Relaxed structures: Hf2CSi

Biaxial strain was applied to Hf2CSi in the (0001) plane. Positive strain is tensile. Indices refer to the conventional cell of the ordered crystal (R-3m). The atoms and the rest of the lattice relaxed, so that the only stress is the imposed one.

Hf2CSi (R-3m), -2% biaxial strain in the (0001) plane, relaxed in PBE (VASP):
{"group": "R-3m", "cell": {"a": 3.231, "c": 20.316}, "sites": [["C", "3b", 0, 0, 0.5], ["Hf", "6c", 0, 0, 0.2297], ["Si", "3a", 0, 0, 0]]}

Hf2CSi (R-3m), -1% biaxial strain in the (0001) plane, relaxed in PBE (VASP):
{"group": "R-3m", "cell": {"a": 3.264, "c": 20.115}, "sites": [["C", "3b", 0, 0, 0.5], ["Hf", "6c", 0, 0, 0.2299], ["Si", "3a", 0, 0, 0]]}

Hf2CSi (R-3m), +1% biaxial strain in the (0001) plane, relaxed in PBE (VASP):
{"group": "R-3m", "cell": {"a": 3.329, "c": 19.738}, "sites": [["C", "3b", 0, 0, 0.5], ["Hf", "6c", 0, 0, 0.2303], ["Si", "3a", 0, 0, 0]]}

Hf2CSi (R-3m), +2% biaxial strain in the (0001) plane, relaxed in PBE (VASP):
{"group": "R-3m", "cell": {"a": 3.362, "c": 19.544}, "sites": [["C", "3b", 0, 0, 0.5], ["Hf", "6c", 0, 0, 0.2305], ["Si", "3a", 0, 0, 0]]}

Hf2CSi (R-3m), +2% biaxial strain in the (0001) plane, other dimensions held, relaxed in PBE (VASP):
{"group": "R-3m", "cell": {"a": 3.362, "c": 19.925}, "sites": [["C", "3b", 0, 0, 0.5], ["Hf", "6c", 0, 0, 0.2297], ["Si", "3a", 0, 0, 0]]}
